Relaxed structures: BaBe2N2

One point defect at a time was put into BaBe2N2: N vacancy; Be interstitial; N interstitial. The perfect cell has 30 atoms. Its lattice was held, and the atoms relaxed.

BaBe2N2 (I4/mcm), relaxed in r2SCAN (VASP):
{"group": "I4/mcm", "cell": {"a": 5.645, "c": 8.433}, "sites": [["Ba", "4a", 0, 0, 0.25], ["Be", "8h", 0.1285, 0.3715, 0], ["N", "8h", 0.1663, 0.3337, 0.5]]}

A neutral N vacancy in BaBe2N2 (I4/mcm), 30-atom cell, relaxed in r2SCAN (VASP):
{"group": "Fmm2", "cell": {"a": 7.983, "b": 25.299, "c": 7.983}, "sites": [["Ba", "8b", 0.25, 0.25, 0.0838], ["Ba", "16e", 0.2439, 0.0876, 0.081], ["Be", "4a", 0, 0, 0.2029], ["Be", "4a", 0, 0, 0.4501], ["Be", "8c", 0, 0.1671, 0.7048], ["Be", "8c", 0, 0.1684, 0.96], ["Be", "8d", 0.1327, 0, 0.8469], ["Be", "16e", 0.1279, 0.1679, 0.3333], ["N", "4a", 0, 0, 0.0001], ["N", "8c", 0, 0.1666, 0.4999], ["N", "8c", 0, 0.1675, 0.1659], ["N", "8d", 0.1675, 0, 0.3344], ["N", "16e", 0.1672, 0.1681, 0.8328]]}

A neutral N vacancy in BaBe2N2 (I4/mcm), 30-atom cell, relaxed in PBEsol (VASP):
{"group": "Fmm2", "cell": {"a": 7.979, "b": 24.803, "c": 7.979}, "sites": [["Ba", "8b", 0.25, 0.25, 0.0839], ["Ba", "16e", 0.2438, 0.0875, 0.081], ["Be", "4a", 0, 0, 0.2036], ["Be", "4a", 0, 0, 0.4515], ["Be", "8c", 0, 0.1667, 0.7053], ["Be", "8c", 0, 0.1682, 0.9599], ["Be", "8d", 0.132, 0, 0.845], ["Be", "16e", 0.1275, 0.1677, 0.3334], ["N", "4a", 0, 0, 0.9999], ["N", "8c", 0, 0.1663, 0.5003], ["N", "8c", 0, 0.1674, 0.1657], ["N", "8d", 0.1678, 0, 0.3342], ["N", "16e", 0.1675, 0.1678, 0.833]]}

A neutral Be interstitial in BaBe2N2 (I4/mcm), 30-atom cell, relaxed in r2SCAN (VASP):
{"group": "Fmm2", "cell": {"a": 7.983, "b": 7.983, "c": 25.299}, "sites": [["Ba", "8b", 0.25, 0.25, 0.0885], ["Ba", "8b", 0.25, 0.25, 0.2483], ["Ba", "8b", 0.25, 0.25, 0.4097], ["Be", "4a", 0, 0, 0.0521], ["Be", "8c", 0, 0.1277, 0.6696], ["Be", "8c", 0, 0.1278, 0.3318], ["Be", "8c", 0, 0.1422, 0.9915], ["Be", "8d", 0.1257, 0, 0.168], ["Be", "8d", 0.1277, 0, 0.832], ["Be", "8d", 0.1306, 0, 0.4967], ["N", "8c", 0, 0.1614, 0.4909], ["N", "8c", 0, 0.1664, 0.8336], ["N", "8c", 0, 0.1692, 0.1751], ["N", "8d", 0.1562, 0, 0.0046], ["N", "8d", 0.1667, 0, 0.3333], ["N", "8d", 0.1671, 0, 0.6669]]}

A neutral Be interstitial in BaBe2N2 (I4/mcm), 30-atom cell, relaxed in PBEsol (VASP):
{"group": "Fmm2", "cell": {"a": 7.979, "b": 7.979, "c": 24.803}, "sites": [["Ba", "8b", 0.25, 0.25, 0.0877], ["Ba", "8b", 0.25, 0.25, 0.2477], ["Ba", "8b", 0.25, 0.25, 0.4098], ["Be", "4a", 0, 0, 0.0548], ["Be", "8c", 0, 0.1273, 0.6688], ["Be", "8c", 0, 0.1276, 0.3315], ["Be", "8c", 0, 0.1408, 0.9922], ["Be", "8d", 0.1256, 0, 0.1666], ["Be", "8d", 0.1274, 0, 0.832], ["Be", "8d", 0.1306, 0, 0.4975], ["N", "8c", 0, 0.1618, 0.4917], ["N", "8c", 0, 0.1668, 0.8336], ["N", "8c", 0, 0.1697, 0.1739], ["N", "8d", 0.1565, 0, 0.0065], ["N", "8d", 0.1671, 0, 0.3332], ["N", "8d", 0.1675, 0, 0.6663]]}

A neutral N interstitial in BaBe2N2 (I4/mcm), 30-atom cell, spin-polarized, relaxed in r2SCAN (VASP):
31
Lattice="-5.6449 0 0 0 -5.6449 0 2.8225 -2.8225 12.6495" pbc="T T T"
Ba -0.107 -5.652 2.031
Ba -2.832 -2.733 2.031
N -3.737 -4.748 3.528
Be -3.501 -6.484 4.227
Be -2.001 -4.983 4.227
N -0.922 -3.801 4.228
Be 0.737 -3.576 4.228
Be -0.708 -2.132 4.227
N -4.683 -1.917 4.228
N -1.853 -0.986 4.227
N -3.737 -4.747 4.929
Ba -0.108 -5.652 6.424
Ba -2.833 -2.732 6.424
N -0.991 -7.494 8.522
N 1.832 -6.551 8.49
Be -2.155 -6.33 8.519
Be -3.599 -4.885 8.459
N -1.934 -4.671 8.49
N 0.887 -3.727 8.459
Be -0.77 -3.515 8.492
Be 0.675 -2.069 8.492
Ba -0.041 -5.62 10.552
Ba -2.864 -2.799 10.552
Be -0.777 -7.707 12.643
N 0.889 -7.494 12.615
N -1.935 -6.549 12.638
Be 2.053 -6.337 12.612
Be -2.147 -4.892 12.612
N 1.832 -4.671 12.588
N -0.99 -3.728 12.615
Be 0.668 -3.507 12.588

A neutral N interstitial in BaBe2N2 (I4/mcm), 30-atom cell, spin-polarized, relaxed in PBEsol (VASP):
31
Lattice="-5.6419 0 0 0 -5.6419 0 2.8209 -2.8209 12.4014" pbc="T T T"
Ba -0.111 -5.649 1.993
Ba -2.831 -2.727 1.993
N -3.726 -4.754 3.446
Be -3.502 -6.468 4.145
Be -2.012 -4.978 4.145
N -0.918 -3.804 4.145
Be 0.743 -3.581 4.145
Be -0.702 -2.136 4.144
N -4.676 -1.92 4.145
N -1.848 -0.99 4.144
N -3.725 -4.755 4.845
Ba -0.112 -5.649 6.296
Ba -2.83 -2.726 6.296
N 1.828 -6.548 8.322
Be -3.597 -4.883 8.289
N -1.932 -4.666 8.322
N 0.887 -3.725 8.294
Be -0.769 -3.51 8.326
Be 0.673 -2.069 8.326
N -0.993 -7.487 8.355
Be -2.156 -6.324 8.355
Ba -0.041 -5.617 10.345
Ba -2.863 -2.796 10.345
N 1.828 -4.666 12.338
Be 0.665 -3.502 12.338
Be -0.776 -7.703 12.399
N 0.888 -7.487 12.368
N -1.934 -6.546 12.393
Be 2.052 -6.331 12.365
Be -2.149 -4.89 12.365
N -0.993 -3.726 12.368
